Relaxed structures: Sc2ZnO4

Hydrostatic pressure was applied to Sc2ZnO4. The atoms and the lattice relaxed at each pressure.

Sc2ZnO4 (R3m), relaxed in r2SCAN (our DFT code):
{"group": "R3m", "cell": {"a": 3.371, "c": 26.071}, "sites": [["O", "3a", 0, 0, 0.1193], ["O", "3a", 0, 0, 0.2978], ["O", "3a", 0, 0, 0.7056], ["O", "3a", 0, 0, 0.8676], ["Sc", "3a", 0, 0, 0.0012], ["Sc", "3a", 0, 0, 0.7857], ["Zn", "3a", 0, 0, 0.2228]]}

Sc2ZnO4 (R3m), relaxed in SOGGA11 (VASP):
{"group": "R3m", "cell": {"a": 3.402, "c": 26.594}, "sites": [["O", "3a", 0, 0, 0.1186], ["O", "3a", 0, 0, 0.2981], ["O", "3a", 0, 0, 0.7057], ["O", "3a", 0, 0, 0.8667], ["Sc", "3a", 0, 0, 0.0015], ["Sc", "3a", 0, 0, 0.7859], ["Zn", "3a", 0, 0, 0.2235]]}

Sc2ZnO4 (R3m), relaxed in AM05 (VASP):
{"group": "R3m", "cell": {"a": 3.368, "c": 26.091}, "sites": [["O", "3a", 0, 0, 0.1187], ["O", "3a", 0, 0, 0.2982], ["O", "3a", 0, 0, 0.7056], ["O", "3a", 0, 0, 0.8674], ["Sc", "3a", 0, 0, 0.0016], ["Sc", "3a", 0, 0, 0.7856], ["Zn", "3a", 0, 0, 0.2231]]}

Sc2ZnO4 (R3m), relaxed in r2SCAN+D3(BJ) (our DFT code):
{"group": "R3m", "cell": {"a": 3.363, "c": 25.961}, "sites": [["O", "3a", 0, 0, 0.1193], ["O", "3a", 0, 0, 0.2978], ["O", "3a", 0, 0, 0.7056], ["O", "3a", 0, 0, 0.8678], ["Sc", "3a", 0, 0, 0.0011], ["Sc", "3a", 0, 0, 0.7857], ["Zn", "3a", 0, 0, 0.2226]]}

Sc2ZnO4 (R3m), at 4 GPa, relaxed in r2SCAN (our DFT code):
{"group": "R3m", "cell": {"a": 3.35, "c": 25.793}, "sites": [["O", "3a", 0, 0, 0.1194], ["O", "3a", 0, 0, 0.2977], ["O", "3a", 0, 0, 0.7056], ["O", "3a", 0, 0, 0.8679], ["Sc", "3a", 0, 0, 0.001], ["Sc", "3a", 0, 0, 0.7858], ["Zn", "3a", 0, 0, 0.2225]]}

Sc2ZnO4 (R3m), at 4 GPa, relaxed in PBEsol (our DFT code):
{"group": "R3m", "cell": {"a": 3.338, "c": 25.692}, "sites": [["O", "3a", 0, 0, 0.1322], ["O", "3a", 0, 0, 0.2945], ["O", "3a", 0, 0, 0.7019], ["O", "3a", 0, 0, 0.8813], ["Sc", "3a", 0, 0, 0.2144], ["Sc", "3a", 0, 0, 0.9986], ["Zn", "3a", 0, 0, 0.7772]]}

Sc2ZnO4 (R3m), at 4 GPa, relaxed in SOGGA11 (VASP):
{"group": "R3m", "cell": {"a": 3.377, "c": 26.238}, "sites": [["O", "3a", 0, 0, 0.1185], ["O", "3a", 0, 0, 0.2981], ["O", "3a", 0, 0, 0.7056], ["O", "3a", 0, 0, 0.8671], ["Sc", "3a", 0, 0, 0.0014], ["Sc", "3a", 0, 0, 0.7859], ["Zn", "3a", 0, 0, 0.2234]]}

Sc2ZnO4 (R3m), at 4 GPa, relaxed in AM05 (VASP):
{"group": "R3m", "cell": {"a": 3.346, "c": 25.8}, "sites": [["O", "3a", 0, 0, 0.1323], ["O", "3a", 0, 0, 0.2945], ["O", "3a", 0, 0, 0.7019], ["O", "3a", 0, 0, 0.8812], ["Sc", "3a", 0, 0, 0.2144], ["Sc", "3a", 0, 0, 0.9986], ["Zn", "3a", 0, 0, 0.7772]]}

Sc2ZnO4 (R3m), at 4 GPa, relaxed in r2SCAN+D3(BJ) (our DFT code):
{"group": "R3m", "cell": {"a": 3.342, "c": 25.687}, "sites": [["O", "3a", 0, 0, 0.1319], ["O", "3a", 0, 0, 0.2944], ["O", "3a", 0, 0, 0.7023], ["O", "3a", 0, 0, 0.8805], ["Sc", "3a", 0, 0, 0.2142], ["Sc", "3a", 0, 0, 0.999], ["Zn", "3a", 0, 0, 0.7776]]}

Sc2ZnO4 (R3m), at 8 GPa, relaxed in r2SCAN (our DFT code):
{"group": "R3m", "cell": {"a": 3.331, "c": 25.537}, "sites": [["O", "3a", 0, 0, 0.1196], ["O", "3a", 0, 0, 0.2977], ["O", "3a", 0, 0, 0.7055], ["O", "3a", 0, 0, 0.8683], ["Sc", "3a", 0, 0, 0.0009], ["Sc", "3a", 0, 0, 0.7858], ["Zn", "3a", 0, 0, 0.2222]]}

Sc2ZnO4 (R3m), at 8 GPa, relaxed in PBEsol (our DFT code):
{"group": "R3m", "cell": {"a": 3.319, "c": 25.431}, "sites": [["O", "3a", 0, 0, 0.1188], ["O", "3a", 0, 0, 0.2981], ["O", "3a", 0, 0, 0.7055], ["O", "3a", 0, 0, 0.8681], ["Sc", "3a", 0, 0, 0.0013], ["Sc", "3a", 0, 0, 0.7857], ["Zn", "3a", 0, 0, 0.2226]]}

Sc2ZnO4 (R3m), at 8 GPa, relaxed in SOGGA11 (VASP):
{"group": "R3m", "cell": {"a": 3.354, "c": 25.923}, "sites": [["O", "3a", 0, 0, 0.1186], ["O", "3a", 0, 0, 0.2981], ["O", "3a", 0, 0, 0.7056], ["O", "3a", 0, 0, 0.8675], ["Sc", "3a", 0, 0, 0.0013], ["Sc", "3a", 0, 0, 0.7858], ["Zn", "3a", 0, 0, 0.2231]]}

Sc2ZnO4 (R3m), at 8 GPa, relaxed in AM05 (VASP):
{"group": "R3m", "cell": {"a": 3.326, "c": 25.533}, "sites": [["O", "3a", 0, 0, 0.1189], ["O", "3a", 0, 0, 0.2981], ["O", "3a", 0, 0, 0.7055], ["O", "3a", 0, 0, 0.868], ["Sc", "3a", 0, 0, 0.0012], ["Sc", "3a", 0, 0, 0.7857], ["Zn", "3a", 0, 0, 0.2226]]}

Sc2ZnO4 (R3m), at 8 GPa, relaxed in r2SCAN+D3(BJ) (our DFT code):
{"group": "R3m", "cell": {"a": 3.324, "c": 25.434}, "sites": [["O", "3a", 0, 0, 0.1316], ["O", "3a", 0, 0, 0.2945], ["O", "3a", 0, 0, 0.7023], ["O", "3a", 0, 0, 0.8803], ["Sc", "3a", 0, 0, 0.2142], ["Sc", "3a", 0, 0, 0.9992], ["Zn", "3a", 0, 0, 0.7779]]}

Sc2ZnO4 (R3m), at 12 GPa, relaxed in r2SCAN (our DFT code):
{"group": "R3m", "cell": {"a": 3.314, "c": 25.297}, "sites": [["O", "3a", 0, 0, 0.1198], ["O", "3a", 0, 0, 0.2976], ["O", "3a", 0, 0, 0.7055], ["O", "3a", 0, 0, 0.8686], ["Sc", "3a", 0, 0, 0.0007], ["Sc", "3a", 0, 0, 0.7858], ["Zn", "3a", 0, 0, 0.222]]}

Sc2ZnO4 (R3m), at 12 GPa, relaxed in PBEsol (our DFT code):
{"group": "R3m", "cell": {"a": 3.301, "c": 25.187}, "sites": [["O", "3a", 0, 0, 0.1189], ["O", "3a", 0, 0, 0.298], ["O", "3a", 0, 0, 0.7054], ["O", "3a", 0, 0, 0.8684], ["Sc", "3a", 0, 0, 0.0011], ["Sc", "3a", 0, 0, 0.7858], ["Zn", "3a", 0, 0, 0.2223]]}

Sc2ZnO4 (R3m), at 12 GPa, relaxed in SOGGA11 (VASP):
{"group": "R3m", "cell": {"a": 3.334, "c": 25.635}, "sites": [["O", "3a", 0, 0, 0.1188], ["O", "3a", 0, 0, 0.2981], ["O", "3a", 0, 0, 0.7056], ["O", "3a", 0, 0, 0.8678], ["Sc", "3a", 0, 0, 0.0011], ["Sc", "3a", 0, 0, 0.7858], ["Zn", "3a", 0, 0, 0.2228]]}

Sc2ZnO4 (R3m), at 12 GPa, relaxed in AM05 (VASP):
{"group": "R3m", "cell": {"a": 3.309, "c": 25.285}, "sites": [["O", "3a", 0, 0, 0.1316], ["O", "3a", 0, 0, 0.2946], ["O", "3a", 0, 0, 0.702], ["O", "3a", 0, 0, 0.8809], ["Sc", "3a", 0, 0, 0.2143], ["Sc", "3a", 0, 0, 0.9989], ["Zn", "3a", 0, 0, 0.7777]]}

Sc2ZnO4 (R3m), at 12 GPa, relaxed in r2SCAN+D3(BJ) (our DFT code):
{"group": "R3m", "cell": {"a": 3.307, "c": 25.197}, "sites": [["O", "3a", 0, 0, 0.1199], ["O", "3a", 0, 0, 0.2976], ["O", "3a", 0, 0, 0.7055], ["O", "3a", 0, 0, 0.8688], ["Sc", "3a", 0, 0, 0.0006], ["Sc", "3a", 0, 0, 0.7859], ["Zn", "3a", 0, 0, 0.2218]]}
